Li2AgBi (Pm-3m)

Li2AgBi was modelled from Li2AgBi (Fm-3m) by rearranging the Ag and Bi atoms into a pattern of space group Pm-3m.

LDA: plane-wave DFT (VASP), gave the structure
PET-OMAD-S: machine-learned potential, relaxed for itself

Computing times, on virtual CPUs of a shared server
Method | k-points | One run
LDA (VASP) | 5×5×5 | 2.5 min on 1 CPU
SCAN (VASP) | 5×5×5 | 8.9 min on 2 CPUs
PET-OMAD-S | n/a | under 1 s on 1 CPU
One run is the wall time to compute the 16-atom cell from scratch, at fixed geometry with those k-points, plus any analysis of its bands, orbitals and charges, which differs between methods.

The density of states is a broadened average over interpolated bands, and can be 20% or more from the value at the Fermi level itself. The orbitals' densities at the program's own Fermi level add up to more than the LDA density of states. Two such values in three are over 10% too low, and some by half.

The crystal is cubic (Pm-3m). Its primitive cell in POSCAR format:
Li2AgBi
1.0
-6.5835 0 0
0 0 6.5835
0 6.5835 0
Li Ag Bi
8 4 4
Direct
0.7364 0.2636 0.2364
0.7364 0.7364 0.7636
0.2636 0.2636 0.7636
0.2636 0.7364 0.2364
0.2636 0.7364 0.7636
0.2636 0.2636 0.2364
0.7364 0.7364 0.2364
0.7364 0.2636 0.7636
0.5 0.5 0.5
0.5 0 0
0 0.5 0
0.5 0.5 0
0 0 0.5
0 0 0
0 0.5 0.5
0.5 0 0.5

Property | LDA | PET-OMAD-S
Formation energy (eV/atom) | −0.305 | −0.295
Volume per atom (Å³) | 17.83 | 18.46
Bulk modulus (GPa) | n/a | 42
Density of states within 0.4 eV of E_F (states/eV per atom) | 0.34 | n/a

It has no band gap in LDA. With 7×7×7 k-points in place of 5×5×5, LDA gives a density of states within 0.4 eV of E_F of 0.28 states/eV per atom.

At 0 K, PET-OMAD-S finds no imaginary vibration at the zone centre. In LDA another ordering, of space group Fm-3m, lies 78 meV/atom lower.